Monoclinic RhPt2Pd2Au3 from first principles

The starting structure is that of PtAu (R-3m), with 1/2 of the Pt replaced by Pd and 1/4 of the Au replaced by Rh in one ordered arrangement.

How was it computed?
Structure relaxed by PBE in the program VASP. Also run on that structure: TPSS (VASP). Relaxed separately: the machine-learned potential PET-OMat-S.

Computing times, on virtual CPUs of a shared server
Method | k-points | One run
PBE (VASP) | 8×14×4 | 2.7 min on 16 CPUs
TPSS (VASP) | 8×14×4 | 32 min on 12 CPUs
PET-OMat-S | n/a | under 1 s on 1 CPU
One run is the wall time to compute the 8-atom cell from scratch, at fixed geometry with those k-points, plus any analysis of its bands, orbitals and charges, which differs between methods.

The spins were started parallel, and another order may lie lower. The k-mesh alone can make changes of about 3% in the density of states, so its trend here is hardly resolved. A review of the runs doubts the spin moment per atom from PBE (VASP), as the k-mesh, or the interpolation on it, may be too coarse.

Where are the atoms?
The crystal is monoclinic (P2/m). Its primitive cell in fractional coordinates:
a, b, c = 4.939, 2.828, 9.397 Å; α, β, γ = 90°, 100.05°, 90°
Rh 0 0.5 0.5
Pd 0.2558 0.5 0.2525
Pd 0.7442 0.5 0.7475
Pt 0.2352 0 0.7413
Pt 0.7648 0 0.2587
Au 0 0 0
Au 0.5 0 0.5
Au 0.5 0.5 0

What is known of its stability?
At 0 K, PET-OMat-S finds no imaginary vibration in a supercell of 64 atoms. In PBE it is unstable against its elements.

What does the calculation predict?
Property | PBE | PET-OMat-S | TPSS
Formation energy (eV/atom) | 0.023 | 0.004 | n/a
Spin moment per atom (μB) | 0.13 | n/a | 0.22
Volume per atom (Å³) | 16.15 | 16.13 | n/a
Bulk modulus (GPa) | n/a | 176 | n/a

It has no band gap in PBE, and the states at the Fermi level are mainly Rh d, Pt d and Pd d. In Quantum ESPRESSO, PBE converged to another spin state. With 11×18×6 k-points in place of 8×14×4, PBE converged to another spin state.